Monoclinic Ag4PdNiSn2 from first principles

The starting structure is that of Ag3Sn (Pmmn), with 1/6 of the Ag replaced by Pd and 1/6 of the Ag replaced by Ni in one ordered arrangement.

PBEsol: plane-wave DFT (VASP), gave the structure
SevenNet-0: machine-learned potential, relaxed for itself
LAK: meta-GGA DFT (VASP), relaxed for itself

Computing times, on virtual CPUs of a shared server
Method | k-points | One run
PBEsol (VASP) | 8×9×7 | 5.3 min on 2 CPUs
LAK (VASP) | 8×9×7 | 4.1 min on 16 CPUs
SevenNet-0 | n/a | under 1 s on 1 CPU
One run is the wall time to compute the 8-atom cell from scratch, at fixed geometry with those k-points, plus any analysis of its bands, orbitals and charges, which differs between methods.

The density of states is a broadened average over interpolated bands, and can be 20% or more from the value at the Fermi level itself. The properties listed below are for a state with no moment on Ni.

The crystal is monoclinic (Pm). Its primitive cell in POSCAR format:
Ag4PdNiSn2
1.0
4.8572 0 -0.0014
0 4.6135 0
-0.0288 0 5.9477
Ni Pd Ag Sn
1 1 4 2
Direct
0.8151 0.5 0.7539
0.8187 0.5 0.2483
0.3145 0.5 0.9939
0.6857 0 0.5054
0.171 0 0.7474
0.1822 0 0.2508
0.6957 0 0.9945
0.3171 0.5 0.5057

Property | PBEsol | SevenNet-0 | LAK
Formation energy (eV/atom) | −0.096 | −0.084 | n/a
Volume per atom (Å³) | 16.66 | 17.66 | 18.77
Bulk modulus (GPa) | n/a | 95 | n/a
Density of states at E_F (states/eV per atom) | 0.44 | n/a | 0.44

It has no band gap in PBEsol.

At 0 K, SevenNet-0 finds no imaginary vibration in a supercell of 64 atoms.